Relaxed structures: Ca5Ga2N4

In Ca5Ga2N4, one Ca atom in 20 (site 3 of 3) was replaced by Mg or Sc. All runs used one cell of 44 atoms, in which the atoms and the lattice relaxed.

Ca5Ga2N4 (P21/c), relaxed in r2SCAN:
{"group": "P2_1/c", "cell": {"a": 6.056, "b": 14.259, "c": 4.842, "beta": 113.54}, "sites": [["Ca", "2a", 0, 0, 0], ["Ca", "4e", 0.2322, 0.6746, 0.1159], ["Ca", "4e", 0.4596, 0.081, 0.7299], ["Ga", "4e", 0.1889, 0.1932, 0.0938], ["N", "4e", 0.1577, 0.6565, 0.5788], ["N", "4e", 0.3877, 0.0799, 0.1941]]}

Ca5Ga2N4 (P21/c), relaxed in PBEsol:
{"group": "P2_1/c", "cell": {"a": 6.017, "b": 14.134, "c": 4.813, "beta": 113.55}, "sites": [["Ca", "2a", 0, 0, 0], ["Ca", "4e", 0.232, 0.674, 0.1159], ["Ca", "4e", 0.4579, 0.0809, 0.7291], ["Ga", "4e", 0.189, 0.1937, 0.0939], ["N", "4e", 0.1597, 0.6567, 0.5798], ["N", "4e", 0.3886, 0.0793, 0.1947]]}

Ca5Ga2N4 (P21/c), relaxed in r2SCAN+rVV10:
{"group": "P2_1/c", "cell": {"a": 6.035, "b": 14.212, "c": 4.827, "beta": 113.55}, "sites": [["Ca", "2a", 0, 0, 0], ["Ca", "4e", 0.2317, 0.6743, 0.1157], ["Ca", "4e", 0.4585, 0.0811, 0.7294], ["Ga", "4e", 0.1897, 0.1935, 0.0942], ["N", "4e", 0.1576, 0.6567, 0.5787], ["N", "4e", 0.3883, 0.0797, 0.1944]]}

Mg substituting for Ca (site 3 of 3) in Ca5Ga2N4 (P21/c), 1 in 20, relaxed in r2SCAN:
44
Lattice="-2.3955 5.5422 -0.0099 7.1907 5.5441 -0.0091 -4.7943 0.0239 -14.2638" pbc="T T T"
Ca -2.394 5.538 -14.249
Ca -4.796 3.01 -13.115
N -2.395 3.403 -13.109
Ca -2.391 8.541 -13.109
N 0 8.958 -13.139
N -2.39 6.42 -12.023
N 2.392 6.432 -12.047
Ca -2.391 1.304 -11.769
Ca -0.004 6.844 -11.765
Ga -2.397 4.501 -11.485
Ga -0.005 10.056 -11.517
Ga -4.818 4.538 -9.881
Ga 0.018 4.493 -9.878
Ca 2.402 6.892 -9.652
Ca -2.401 6.828 -9.59
N -2.424 0.926 -9.365
N 0.03 6.419 -9.362
Ca -2.426 3.067 -8.274
Ca 0.028 8.526 -8.283
N 2.375 9.005 -8.251
N 0.023 3.395 -8.236
Ca -2.416 0.081 -7.136
Ca 0.012 5.553 -7.131
Mg 2.392 8.344 -6.155
N -2.644 2.215 -5.989
Ca -0.002 2.521 -5.965
N 0.245 7.707 -6.006
N 2.355 10.216 -4.973
N 0.049 4.65 -4.927
Ca -2.442 4.307 -4.715
Ca 2.436 4.184 -4.633
Ga 0.169 6.579 -4.396
Ga 4.635 6.612 -4.401
Ga 0 1.052 -2.782
Ga 2.407 6.539 -2.735
Ca -0.004 4.234 -2.527
Ca 2.403 9.762 -2.548
N -2.409 4.673 -2.267
N 2.413 4.627 -2.209
Ca 4.79 8.086 -1.175
N -0.007 2.132 -1.149
Ca 2.402 2.522 -1.143
N 2.406 7.66 -1.135
Ca 4.795 11.076 -0.028

Mg substituting for Ca (site 3 of 3) in Ca5Ga2N4 (P21/c), 1 in 20, relaxed in PBEsol:
44
Lattice="-2.3833 5.5072 -0.0096 7.1492 5.5069 -0.0087 -4.7676 0.0242 -14.145" pbc="T T T"
Ca -2.38 5.506 -14.133
Ca -4.77 3 -13.007
N -2.383 3.378 -13.01
Ca -2.38 8.499 -13.004
N 0 8.894 -13.038
N -2.379 6.392 -11.923
N 2.378 6.4 -11.943
Ca -2.38 1.296 -11.679
Ca -0.005 6.8 -11.678
Ga -2.387 4.474 -11.387
Ga -0.005 9.989 -11.416
Ga -4.782 4.505 -9.81
Ga 0.006 4.464 -9.803
Ca 2.385 6.833 -9.556
Ca -2.388 6.789 -9.511
N -2.402 0.926 -9.287
N 0.017 6.389 -9.285
Ca -2.409 3.043 -8.203
N 0.015 3.369 -8.162
Ca 0.024 8.486 -8.213
N 2.368 8.932 -8.185
Ca 0.05 5.52 -7.072
Ca 4.707 5.573 -7.084
Mg 2.38 8.257 -6.094
N 0.211 7.667 -5.961
N -2.599 2.201 -5.947
Ca -0.003 2.504 -5.917
N 0.034 4.615 -4.883
N 2.352 10.141 -4.922
Ca -2.426 4.271 -4.672
Ca 2.421 4.175 -4.61
Ga 4.633 6.569 -4.351
Ga 0.14 6.542 -4.347
Ga 0.002 1.044 -2.764
Ga 2.389 6.505 -2.721
Ca -0.004 4.208 -2.495
Ca 2.386 9.704 -2.512
N -2.394 4.63 -2.246
N 2.396 4.59 -2.197
Ca 4.762 8.022 -1.163
N -0.006 2.124 -1.132
Ca 2.386 2.499 -1.135
N 2.389 7.619 -1.117
Ca 4.763 11.004 -0.027

Mg substituting for Ca (site 3 of 3) in Ca5Ga2N4 (P21/c), 1 in 20, relaxed in r2SCAN+rVV10:
44
Lattice="-2.3887 5.5227 -0.0099 7.1693 5.524 -0.0091 -4.7802 0.024 -14.2177" pbc="T T T"
Ca -2.386 5.519 -14.203
Ca -4.782 3.004 -13.071
N -2.388 3.388 -13.068
Ca -2.385 8.517 -13.065
N 0 8.922 -13.098
N -2.383 6.397 -11.982
N 2.385 6.407 -12.006
Ca -2.385 1.296 -11.736
Ca -0.004 6.817 -11.733
Ga -0.004 10.015 -11.476
Ga -2.391 4.481 -11.444
Ga -4.801 4.517 -9.853
Ga 0.015 4.474 -9.85
Ca -2.394 6.804 -9.559
Ca 2.394 6.864 -9.616
N -2.414 0.921 -9.336
N 0.026 6.396 -9.334
Ca 0.026 8.503 -8.26
Ca -2.417 3.058 -8.249
N 0.02 3.381 -8.208
N 2.371 8.968 -8.224
Ca -2.42 0.078 -7.113
Ca 0.022 5.536 -7.108
Mg 2.385 8.306 -6.132
N -2.63 2.208 -5.971
N 0.236 7.685 -5.987
Ca -0.001 2.509 -5.944
N 2.352 10.179 -4.955
N 0.043 4.636 -4.909
Ca -2.432 4.289 -4.699
Ca 2.427 4.178 -4.624
Ga 0.16 6.562 -4.376
Ga 4.628 6.59 -4.382
Ga 0 1.051 -2.777
Ga 2.398 6.522 -2.73
Ca -0.004 4.221 -2.513
Ca 2.395 9.728 -2.535
N -2.402 4.656 -2.261
N 2.405 4.611 -2.205
Ca 4.776 8.051 -1.173
N -0.007 2.127 -1.144
Ca 2.394 2.507 -1.142
N 2.398 7.636 -1.129
Ca 4.78 11.036 -0.028

Sc substituting for Ca (site 3 of 3) in Ca5Ga2N4 (P21/c), 1 in 20, spin-polarized, relaxed in r2SCAN:
44
Lattice="-2.4159 5.5272 -0.001 7.2505 5.5283 -0.0024 -4.8311 0.0028 -14.153" pbc="T T T"
Ca -2.568 5.485 -14.143
Ca -4.842 3.001 -12.994
N -2.396 3.353 -13.003
Ca -2.407 8.474 -12.994
N -0.019 8.907 -13.02
N -2.389 6.37 -11.922
N 2.392 6.392 -11.928
Ca -2.416 1.248 -11.704
Ca 0.002 6.822 -11.653
Ga -2.369 4.459 -11.389
Ga -0.046 10.009 -11.402
Ga -4.84 4.482 -9.782
Ga 0.011 4.48 -9.802
Ca -2.415 6.774 -9.488
Ca 2.419 6.809 -9.508
N -2.425 0.887 -9.31
N 0.009 6.413 -9.295
Ca -2.404 3.073 -8.251
N 0.004 3.367 -8.177
Ca -0.005 8.552 -8.237
N 2.419 8.928 -8.07
Ca 0.072 5.547 -7.072
Ca 4.763 5.635 -7.094
Sc 2.417 8.253 -6.051
N -2.638 2.217 -5.913
Ca -0.002 2.503 -5.916
N 0.245 7.725 -5.933
N 2.398 10.093 -4.964
N 0.024 4.642 -4.862
Ca 2.406 4.265 -4.653
Ca -2.402 4.351 -4.693
Ga 0.133 6.58 -4.328
Ga 4.717 6.579 -4.334
Ga -0.038 1.047 -2.759
Ga 2.449 6.516 -2.729
Ca 0.001 4.245 -2.46
Ca 2.417 9.685 -2.548
N -2.459 4.653 -2.253
N 2.461 4.604 -2.217
Ca 4.823 8.074 -1.158
N -0.032 2.137 -1.143
Ca 2.427 2.484 -1.148
N 2.447 7.64 -1.134
Ca -2.266 5.523 -0.006

Sc substituting for Ca (site 3 of 3) in Ca5Ga2N4 (P21/c), 1 in 20, spin-polarized, relaxed in PBEsol (doubtful):
44
Lattice="-2.3998 5.4921 -0.0004 7.2057 5.4948 -0.0015 -4.8011 0.0004 -14.0383" pbc="T T T"
Ca -2.51 5.454 -14.028
Ca -4.809 2.981 -12.892
N -2.386 3.329 -12.907
Ca -2.391 8.433 -12.887
N -0.012 8.843 -12.922
N -2.381 6.341 -11.823
N 2.386 6.36 -11.83
Ca -2.399 1.244 -11.611
Ca 0.002 6.768 -11.571
Ga -2.366 4.427 -11.286
Ga -0.034 9.939 -11.298
Ga 0.015 4.445 -9.732
Ga -4.816 4.454 -9.709
Ca -2.4 6.731 -9.404
Ca 2.406 6.772 -9.436
N -2.416 0.895 -9.231
N 0.018 6.379 -9.22
Ca -2.393 3.062 -8.179
Ca -0.001 8.494 -8.173
N 0.008 3.341 -8.099
N 2.398 8.87 -7.992
Ca -2.428 0.106 -7.031
Ca 0.031 5.507 -7.015
Sc 2.4 8.196 -5.993
N -2.623 2.203 -5.877
Ca 0.002 2.478 -5.87
N 0.244 7.676 -5.899
N 2.379 10.021 -4.921
N 0.026 4.599 -4.825
Ca -2.387 4.315 -4.658
Ca 2.39 4.231 -4.608
Ga 0.13 6.538 -4.287
Ga 4.687 6.541 -4.29
Ga -0.023 1.043 -2.749
Ga 2.426 6.484 -2.717
Ca 2.404 9.636 -2.512
Ca 0 4.215 -2.438
N -2.435 4.611 -2.236
N 2.438 4.57 -2.198
N -0.024 2.127 -1.124
Ca 2.41 2.469 -1.136
N 2.428 7.601 -1.116
Ca 4.797 8.011 -1.149
Ca -2.292 5.485 -0.006

Sc substituting for Ca (site 3 of 3) in Ca5Ga2N4 (P21/c), 1 in 20, spin-polarized, relaxed in r2SCAN+rVV10:
44
Lattice="-2.4085 5.5078 -0.0014 7.2292 5.5094 -0.0029 -4.8166 0.0038 -14.1078" pbc="T T T"
Ca -2.561 5.469 -14.101
Ca -4.827 2.994 -12.953
N -2.389 3.341 -12.965
Ca -2.399 8.452 -12.952
N -0.018 8.875 -12.982
N -2.382 6.35 -11.883
N 2.386 6.371 -11.89
Ca -2.409 1.244 -11.669
Ca 0.003 6.797 -11.621
Ga -2.364 4.441 -11.35
Ga -0.042 9.97 -11.363
Ga -4.824 4.462 -9.754
Ga 0.01 4.461 -9.775
Ca -2.408 6.751 -9.456
Ca 2.412 6.785 -9.474
N -2.417 0.883 -9.282
N 0.009 6.391 -9.268
Ca -2.397 3.064 -8.222
Ca -0.004 8.528 -8.212
N 0.004 3.354 -8.149
N 2.413 8.892 -8.045
Ca 4.748 5.613 -7.07
Ca 0.072 5.529 -7.049
Sc 2.41 8.214 -6.026
N -2.624 2.21 -5.896
Ca 0 2.49 -5.894
N 0.236 7.702 -5.916
N 2.393 10.056 -4.945
N 0.021 4.628 -4.844
Ca -2.395 4.334 -4.678
Ca 2.399 4.258 -4.643
Ga 0.126 6.563 -4.309
Ga 4.709 6.561 -4.316
Ga -0.035 1.048 -2.756
Ga 2.44 6.502 -2.728
Ca 0.002 4.233 -2.451
Ca 2.409 9.657 -2.537
N -2.45 4.636 -2.248
N 2.452 4.591 -2.213
Ca 4.81 8.041 -1.161
N -0.031 2.132 -1.137
Ca 2.419 2.473 -1.148
N 2.439 7.617 -1.129
Ca -2.259 5.503 -0.007
